Relaxed structures: ZrFe2

One point defect at a time was put into ZrFe2: Fe vacancy; Zr-on-Fe antisite; Zr vacancy. The perfect cell has 24 atoms. Its lattice was held, and the atoms relaxed.

ZrFe2 (Fd-3m), spin-polarized, relaxed in r2SCAN (VASP):
{"group": "Fd-3m", "origin": 2, "cell": {"a": 7.091}, "sites": [["Fe", "16c", 0, 0, 0], ["Zr", "8b", 0.125, 0.125, 0.625]]}

A neutral Fe vacancy in ZrFe2 (Fd-3m), 24-atom cell, spin-polarized, relaxed in r2SCAN (VASP):
{"group": "R-3m", "cell": {"a": 10.028, "c": 12.282}, "sites": [["Fe", "9d", 0, 0.5, 0.5], ["Fe", "18f", 0, 0.2504, 0], ["Fe", "18h", 0.0825, 0.1651, 0.6657], ["Zr", "6c", 0, 0, 0.1252], ["Zr", "18h", 0.0024, 0.5012, 0.8751]]}

A neutral Zr-on-Fe antisite in ZrFe2 (Fd-3m), 24-atom cell, spin-polarized, relaxed in r2SCAN (VASP):
{"group": "R-3m", "cell": {"a": 10.028, "c": 12.282}, "sites": [["Fe", "9d", 0, 0.5, 0.5], ["Fe", "18f", 0, 0.2486, 0], ["Fe", "18h", 0.0863, 0.1727, 0.6709], ["Zr", "3b", 0, 0, 0.5], ["Zr", "6c", 0, 0, 0.1233], ["Zr", "18h", 0.0102, 0.5051, 0.8754]]}

A neutral Zr vacancy in ZrFe2 (Fd-3m), 24-atom cell, spin-polarized, relaxed in r2SCAN (VASP):
{"group": "P-43m", "cell": {"a": 7.091}, "sites": [["Fe", "4e", 0.3762, 0.3762, 0.3762], ["Fe", "12i", 0.1277, 0.1277, 0.3781], ["Zr", "3c", 0, 0.5, 0.5], ["Zr", "4e", 0.2267, 0.2267, 0.7733]]}

A neutral Zr vacancy in ZrFe2 (Fd-3m), 24-atom cell, spin-polarized, relaxed in PBEsol (VASP):
{"group": "P-43m", "cell": {"a": 6.918}, "sites": [["Fe", "4e", 0.3766, 0.3766, 0.3766], ["Fe", "12i", 0.1282, 0.1282, 0.379], ["Zr", "3c", 0, 0.5, 0.5], ["Zr", "4e", 0.2237, 0.2237, 0.7763]]}
